Monoclinic WV3N4 from first principles

This crystal was built from WMo3N4 (P2/m; itself made from MoN by substitution) by replacing Mo by V.

How was it computed?
PBEsol: plane-wave DFT (VASP), gave the structure
PET-OMat-S: machine-learned potential, relaxed for itself

Computing times, on virtual CPUs of a shared server
Method | k-points | One run
PBEsol (VASP) | 8×13×7 | 4.2 min on 2 CPUs
r2SCAN+rVV10 (VASP) | 8×13×7 | 3.3 min on 8 CPUs
PET-OMat-S | n/a | under 1 s on 1 CPU
One run is the wall time to compute the 8-atom cell from scratch, at fixed geometry with those k-points, plus any analysis of its bands, orbitals and charges, which differs between methods.

The density of states is a broadened average over interpolated bands, and can be 20% or more from the value at the Fermi level itself.

What does the calculation predict?
Formation energy (eV/atom): PBEsol gives −1.094, PET-OMat-S gives −0.908
Volume per atom (Å³): PBEsol gives 8.84, PET-OMat-S gives 9.15
Bulk modulus (GPa): PET-OMat-S gives 332
Density of states at E_F (states/eV per atom): PBEsol gives 0.37

It has no band gap in PBEsol, and the states at the Fermi level are mainly V d.

What is known of its stability?
At 0 K, PET-OMat-S finds it unstable, with imaginary vibration in a supercell of 64 atoms (down to 45i cm⁻¹).

Where are the atoms?
The crystal is monoclinic (P2/m). Its primitive cell in POSCAR format:
WV3N4
1.0
0 0.0025 -4.7648
-2.7531 0 0
0 5.3915 -0.0012
N V W
4 3 1
Direct
0.3295 0 0.2406
0.1633 0.5 0.7554
0.8367 0.5 0.2446
0.6705 0 0.7594
0 0 0
0 0 0.5
0.5 0.5 0
0.5 0.5 0.5